Relaxed structures: W3MoS8

In W3MoS8, one W atom in 12 (site 2 of 2) was replaced by Sc, In or Sb. All runs used one cell of 48 atoms, in which the atoms and the lattice relaxed.

Sc substituting for W (site 2 of 2) in W3MoS8 (P-6m2), 1 in 12, relaxed in PBE+D3(BJ):
{"group": "P-6m2", "cell": {"a": 6.352, "c": 24.074}, "sites": [["Mo", "1a", 0, 0, 0], ["Mo", "3j", 0, 0.5, 0], ["S", "2g", 0, 0, 0.185], ["S", "2g", 0, 0, 0.315], ["S", "2i", "2/3", "1/3", 0.0646], ["S", "2i", "2/3", "1/3", 0.4371], ["S", "6n", 0.0002, 0.5001, 0.3151], ["S", "6n", 0.1667, 0.3333, 0.0646], ["S", "6n", 0.1705, 0.3411, 0.4335], ["S", "6n", 0.5, 0.0001, 0.185], ["Sc", "1b", 0, 0, 0.5], ["W", "2i", "2/3", "1/3", 0.25], ["W", "3k", 0.0106, 0.5053, 0.5], ["W", "6n", 0.1667, 0.3333, 0.25]]}

In substituting for W (site 2 of 2) in W3MoS8 (P-6m2), 1 in 12, spin-polarized, relaxed in PBE+D3(BJ):
{"group": "P-6m2", "cell": {"a": 6.375, "c": 24.128}, "sites": [["In", "1b", 0, 0, 0.5], ["Mo", "1a", 0, 0, 0], ["Mo", "3j", 0.5, 0, 0], ["S", "2g", 0, 0, 0.1852], ["S", "2g", 0, 0, 0.3148], ["S", "2i", "2/3", "1/3", 0.0644], ["S", "2i", "2/3", "1/3", 0.4364], ["S", "6n", 0.0001, 0.5001, 0.1852], ["S", "6n", "1/6", "1/3", 0.0644], ["S", "6n", 0.176, 0.3519, 0.4328], ["S", "6n", 0.5, 0.0001, 0.3147], ["W", "2i", "2/3", "1/3", 0.2499], ["W", "3k", 0.0058, 0.5029, 0.5], ["W", "6n", 0.1667, 0.3333, 0.25]]}
